Relaxed structures from a DFT study of Re on Ge's site in GeSi (F-43m); ordered model

They can include metastable forms, forms that only their symmetry keeps from distorting, and reference structures, such as a clean host or a free molecule. Many lattices were held, and may come from another functional.

A supercell with the defect (31 Ge, 1 Re and 32 Si atoms, charge -1), relaxed in r2SCAN:
64
Lattice="0 11.1066 0 -11.1066 0 0 0 0 11.1066" pbc="T T T"
Ge -5.553 0 0
Re 0 -0.001 0
Ge -8.335 2.772 0.005
Ge -5.553 5.553 0
Ge 0 5.553 0
Ge -2.772 8.334 0.005
Si -9.756 1.351 1.351
Si -4.161 1.388 1.388
Si -6.942 4.165 1.385
Si -1.388 4.161 1.388
Si -9.718 6.945 1.388
Si -4.165 6.941 1.385
Si -6.945 9.718 1.388
Si -1.351 9.755 1.351
Ge -8.335 0.005 2.772
Ge -11.102 2.772 2.772
Ge -5.553 2.774 2.774
Ge -8.332 5.553 2.774
Ge -2.774 5.553 2.774
Ge -5.553 8.332 2.774
Ge -0.005 8.334 2.772
Ge -2.772 11.102 2.772
Si -6.941 1.385 4.165
Si -1.388 1.388 4.161
Si -9.721 4.165 4.165
Si -4.164 4.164 4.164
Si -6.943 6.943 4.164
Si -1.386 6.941 4.165
Si -9.718 9.718 4.161
Si -4.165 9.721 4.165
Ge -5.553 0 5.553
Ge 0 0 5.553
Ge -8.332 2.774 5.553
Ge -2.774 2.774 5.553
Ge -5.553 5.553 5.553
Ge 0 5.553 5.553
Ge -8.332 8.332 5.553
Ge -2.774 8.332 5.553
Si -9.718 1.388 6.945
Si -4.165 1.385 6.941
Si -6.943 4.164 6.943
Si -1.386 4.165 6.941
Si -9.721 6.941 6.941
Si -4.164 6.943 6.943
Si -6.941 9.721 6.941
Si -1.389 9.718 6.945
Ge -2.772 0.005 8.335
Ge -5.553 2.774 8.332
Ge -0.005 2.772 8.335
Ge -8.332 5.553 8.332
Ge -2.774 5.553 8.332
Ge -11.102 8.334 8.334
Ge -5.554 8.332 8.332
Ge -8.335 11.102 8.334
Si -6.945 1.388 9.718
Si -9.718 4.161 9.718
Si -4.165 4.165 9.721
Si -6.942 6.941 9.721
Si -1.389 6.945 9.718
Si -4.161 9.718 9.718
Si -1.351 1.351 9.756
Si -9.756 9.755 9.755
Ge -2.772 2.772 11.101
Ge -8.335 8.335 11.102

A supercell with the defect (107 Ge, 1 Re and 108 Si atoms, charge -1), relaxed in r2SCAN:
216
Lattice="0 16.6599 0 -16.6599 0 0 0 0 16.6599" pbc="T T T"
Ge -11.113 0 -0.001
Ge -5.545 0.001 -0.001
Re 0.001 0.001 -0.001
Ge -13.887 2.773 0.006
Ge -8.33 2.776 0
Ge 0 5.547 0
Ge -11.105 5.555 0.001
Ge -5.553 5.554 0
Ge -13.884 8.33 0
Ge -8.329 8.331 0.001
Ge -2.775 8.331 0
Ge -11.105 11.106 0
Ge -5.554 11.106 0.001
Ge 0.001 11.115 -0.001
Ge -8.329 13.885 0
Ge -2.771 13.889 0.006
Si -15.309 1.351 1.348
Si -9.721 1.386 1.387
Si -4.158 1.389 1.39
Si -12.495 4.165 1.384
Si -6.941 4.164 1.389
Si -1.39 4.159 1.39
Si -15.273 6.938 1.388
Si -9.718 6.942 1.388
Si -4.164 6.941 1.389
Si -12.496 9.719 1.389
Si -6.942 9.717 1.388
Si -1.386 9.722 1.386
Si -15.271 12.502 1.39
Si -9.719 12.495 1.389
Si -4.164 12.495 1.384
Si -12.501 15.27 1.39
Si -6.938 15.273 1.387
Si -1.35 15.31 1.35
Ge -13.889 0.005 2.769
Ge -8.329 0 2.775
Ge -16.655 2.771 2.769
Ge -11.11 2.775 2.776
Ge -5.55 2.774 2.774
Ge -13.884 5.55 2.776
Ge -8.33 5.553 2.776
Ge -2.774 5.551 2.774
Ge -11.107 8.33 2.776
Ge -5.552 8.331 2.776
Ge 0 8.331 2.775
Ge -13.886 11.11 2.774
Ge -8.329 11.108 2.776
Ge -2.775 11.111 2.775
Ge -11.109 13.886 2.774
Ge -5.549 13.884 2.775
Ge -0.006 13.889 2.771
Ge -2.771 16.654 2.771
Si -12.497 1.383 4.165
Si -6.941 1.388 4.165
Si -1.39 1.389 4.158
Si -15.277 4.163 4.165
Si -9.721 4.163 4.164
Si -4.163 4.163 4.164
Si -12.497 6.939 4.164
Si -6.941 6.941 4.164
Si -1.389 6.941 4.164
Si -15.272 9.719 4.165
Si -9.719 9.719 4.164
Si -4.163 9.72 4.163
Si -12.497 12.496 4.163
Si -6.94 12.496 4.163
Si -1.384 12.496 4.164
Si -15.271 15.27 4.158
Si -9.719 15.271 4.164
Si -4.164 15.276 4.164
Ge 0.001 0.001 5.545
Ge -2.775 13.885 5.549
Ge -11.105 0 5.553
Ge -5.554 -0.001 5.554
Ge -13.884 2.776 5.55
Ge -8.33 2.776 5.552
Ge -2.774 2.774 5.55
Ge -11.107 5.552 5.553
Ge -5.552 5.552 5.552
Ge 0 5.554 5.553
Ge -13.884 8.33 5.552
Ge -8.33 8.33 5.553
Ge -2.776 8.331 5.552
Ge -11.108 11.108 5.551
Ge -5.552 11.108 5.552
Ge -0.001 11.106 5.554
Ge -13.886 13.886 5.55
Ge -8.329 13.884 5.552
Si -15.274 1.386 6.939
Si -9.718 1.388 6.943
Si -4.165 1.388 6.941
Si -12.497 4.163 6.941
Si -6.942 4.164 6.942
Si -1.389 4.164 6.941
Si -15.272 6.942 6.943
Si -9.719 6.941 6.941
Si -4.164 6.941 6.941
Si -12.496 9.718 6.941
Si -6.941 9.719 6.941
Si -1.388 9.718 6.942
Si -15.272 12.495 6.941
Si -9.719 12.495 6.941
Si -4.163 12.497 6.94
Si -12.496 15.271 6.941
Si -6.942 15.272 6.942
Si -1.386 15.273 6.938
Ge -13.884 0 8.33
Ge -8.329 -0.001 8.329
Ge -2.775 0 8.329
Ge -11.107 2.776 8.33
Ge -5.552 2.776 8.33
Ge 0 2.776 8.33
Ge -13.884 5.553 8.33
Ge -8.33 5.553 8.33
Ge -2.776 5.553 8.33
Ge -11.107 8.33 8.33
Ge -5.553 8.33 8.33
Ge -0.001 8.331 8.329
Ge -13.884 11.108 8.33
Ge -8.33 11.107 8.33
Ge -2.776 11.108 8.329
Ge -11.107 13.884 8.33
Ge -5.552 13.884 8.329
Ge 0 13.885 8.329
Si -12.496 1.388 9.72
Si -6.943 1.388 9.718
Si -1.388 1.386 9.722
Si -15.272 4.164 9.72
Si -9.719 4.164 9.719
Si -4.164 4.163 9.72
Si -12.496 6.94 9.719
Si -6.942 6.941 9.719
Si -1.388 6.942 9.718
Si -15.272 9.717 9.718
Si -9.719 9.718 9.719
Si -4.164 9.719 9.719
Si -12.497 12.496 9.72
Si -6.941 12.495 9.719
Si -1.389 12.495 9.719
Si -15.274 15.272 9.722
Si -9.718 15.272 9.718
Si -4.164 15.271 9.719
Ge -11.105 -0.001 11.105
Ge -5.553 0 11.105
Ge 0 0 11.113
Ge -13.886 2.774 11.109
Ge -8.33 2.776 11.107
Ge -2.776 2.776 11.11
Ge -11.108 5.552 11.108
Ge -5.553 5.552 11.107
Ge -0.001 5.555 11.105
Ge -13.884 8.33 11.107
Ge -8.33 8.33 11.107
Ge -2.776 8.33 11.107
Ge -11.107 11.107 11.107
Ge -5.552 11.108 11.108
Ge 0 11.106 11.105
Ge -13.884 13.884 11.11
Ge -8.33 13.884 11.107
Ge -2.774 13.886 11.109
Si -15.271 1.389 12.502
Si -9.72 1.388 12.496
Si -4.165 1.383 12.497
Si -12.497 4.163 12.497
Si -6.941 4.163 12.497
Si -1.384 4.165 12.495
Si -15.272 6.94 12.496
Si -9.719 6.94 12.496
Si -4.164 6.939 12.497
Si -12.497 9.719 12.497
Si -6.942 9.718 12.496
Si -1.389 9.719 12.496
Si -15.277 12.495 12.497
Si -9.72 12.496 12.497
Si -4.164 12.496 12.497
Si -12.495 15.276 12.495
Si -6.941 15.271 12.496
Si -1.39 15.27 12.5
Ge -8.33 0 13.884
Ge -2.769 0.005 13.889
Ge -11.109 2.774 13.886
Ge -5.55 2.776 13.884
Ge -0.006 2.773 13.887
Ge -2.776 5.55 13.884
Ge -13.886 5.551 13.886
Ge -8.33 5.553 13.884
Ge -11.107 8.33 13.884
Ge -5.552 8.33 13.884
Ge 0 8.33 13.884
Ge -13.884 11.109 13.884
Ge -8.33 11.108 13.884
Ge -2.774 11.11 13.886
Ge -16.655 13.891 13.889
Ge -11.11 13.884 13.884
Ge -5.55 13.886 13.886
Ge -13.887 16.654 13.887
Si -12.502 1.389 15.271
Si -6.939 1.386 15.274
Si -1.348 1.351 15.309
Si -15.271 4.158 15.271
Si -9.72 4.164 15.272
Si -4.165 4.163 15.277
Si -12.496 6.94 15.272
Si -6.943 6.942 15.272
Si -1.388 6.938 15.274
Si -15.274 9.721 15.274
Si -9.718 9.717 15.272
Si -4.165 9.719 15.272
Si -12.497 12.495 15.277
Si -6.941 12.495 15.272
Si -1.39 12.502 15.271
Si -15.309 15.312 15.309
Si -9.722 15.272 15.273
Si -4.158 15.27 15.271
Ge -2.769 2.771 16.655
Ge -13.889 13.891 16.655

A supercell with the defect (31 Ge, 1 Re and 32 Si atoms, charge -1), relaxed in HSE06 with r2SCAN's correction to the forces for the k-mesh:
64
Lattice="0 11.0927 0 -11.0927 0 0 0 0 11.0927" pbc="T T T"
Ge -5.546 0.001 0
Ge -8.324 2.769 0.005
Ge -5.546 5.547 -0.001
Ge 0 5.547 0
Ge -2.767 8.326 0.005
Si -9.745 1.348 1.348
Si -1.348 9.744 1.348
Si -4.157 1.385 1.388
Si -6.933 4.159 1.384
Si -1.388 4.155 1.388
Si -9.707 6.936 1.388
Si -4.161 6.932 1.384
Si -6.938 9.705 1.388
Ge -8.325 0.005 2.767
Ge -11.088 2.768 2.767
Ge -5.546 2.772 2.77
Ge -8.321 5.547 2.77
Ge -2.77 5.547 2.77
Ge -5.545 8.322 2.77
Ge -0.006 8.326 2.767
Ge -2.767 11.087 2.767
Si -6.934 1.384 4.16
Si -1.388 1.385 4.157
Si -9.709 4.159 4.16
Si -4.159 4.158 4.159
Si -6.935 6.933 4.159
Si -1.384 6.932 4.16
Si -9.707 9.705 4.157
Si -4.16 9.708 4.16
Ge -5.545 0.001 5.546
Ge 0.001 0.001 5.546
Ge -8.321 2.772 5.545
Ge -2.77 2.772 5.546
Ge -5.546 5.547 5.546
Ge 0.001 5.547 5.546
Ge -8.321 8.323 5.546
Ge -2.77 8.322 5.545
Si -9.707 1.386 6.938
Si -4.16 1.384 6.934
Si -6.935 4.158 6.935
Si -1.384 4.159 6.933
Si -9.709 6.933 6.934
Si -4.159 6.933 6.935
Si -6.933 9.709 6.933
Si -1.388 9.705 6.938
Ge -2.767 0.005 8.325
Ge -5.545 2.772 8.321
Ge -0.005 2.769 8.324
Ge -8.321 5.547 8.321
Ge -2.77 5.547 8.321
Ge -11.088 8.326 8.325
Ge -5.546 8.323 8.321
Ge -8.324 11.088 8.324
Si -1.348 1.348 9.745
Si -6.938 1.386 9.707
Si -9.707 4.155 9.707
Si -4.16 4.159 9.709
Si -6.934 6.933 9.709
Si -1.388 6.936 9.707
Si -9.744 9.744 9.744
Si -4.157 9.705 9.707
Re -11.091 0.001 11.091
Ge -2.767 2.768 11.088
Ge -8.325 8.326 11.088

A supercell with the defect (31 Ge, 1 Re and 32 Si atoms, charge -1), relaxed in PBEsol with r2SCAN's correction to the forces for the k-mesh:
64
Lattice="0 11.1205 0 -11.1205 0 0 0 0 11.1205" pbc="T T T"
Ge -8.347 2.773 0.005
Ge -5.56 5.561 0.001
Ge -2.773 8.348 0.002
Re -0.002 11.117 0.002
Si -9.776 1.344 1.345
Si -1.348 9.772 1.348
Si -4.167 1.39 1.39
Si -6.952 4.168 1.389
Si -1.39 4.166 1.39
Si -9.731 6.954 1.39
Si -4.17 6.951 1.388
Si -6.954 9.731 1.39
Ge -8.347 0.006 2.771
Ge -11.115 2.774 2.772
Ge -5.56 2.777 2.778
Ge -8.343 5.561 2.778
Ge -2.777 5.561 2.777
Ge -5.56 8.344 2.777
Ge -0.002 8.348 2.773
Ge -2.772 11.118 2.772
Si -6.951 1.387 4.172
Si -1.39 1.39 4.167
Si -9.734 4.17 4.172
Si -4.169 4.169 4.169
Si -6.952 6.951 4.169
Si -1.388 6.951 4.17
Si -9.731 9.731 4.167
Si -4.17 9.733 4.17
Ge -11.119 0.001 5.559
Ge -8.342 2.779 5.56
Ge -2.778 2.777 5.56
Ge -5.56 5.561 5.56
Ge -0.001 5.561 5.56
Ge -8.343 8.343 5.56
Ge -2.777 8.344 5.559
Ge -5.56 11.119 5.56
Si -9.731 1.389 6.955
Si -4.172 1.387 6.951
Si -6.952 4.169 6.952
Si -1.389 4.168 6.952
Si -9.734 6.949 6.951
Si -4.169 6.951 6.952
Si -6.952 9.731 6.952
Si -1.39 9.731 6.954
Ge -2.771 0.006 8.346
Ge -5.56 2.779 8.342
Ge -0.005 2.773 8.347
Ge -8.342 5.56 8.342
Ge -2.778 5.561 8.343
Ge -11.115 8.349 8.346
Ge -5.56 8.343 8.343
Ge -8.346 11.116 8.346
Si -6.955 1.389 9.731
Si -9.731 4.165 9.731
Si -4.171 4.169 9.734
Si -6.951 6.949 9.734
Si -1.39 6.954 9.731
Si -4.167 9.731 9.731
Si -1.345 1.344 9.776
Si -9.776 9.775 9.775
Ge -5.559 0.001 11.119
Ge -2.771 2.774 11.115
Ge -11.119 5.561 11.119
Ge -8.346 8.349 11.115
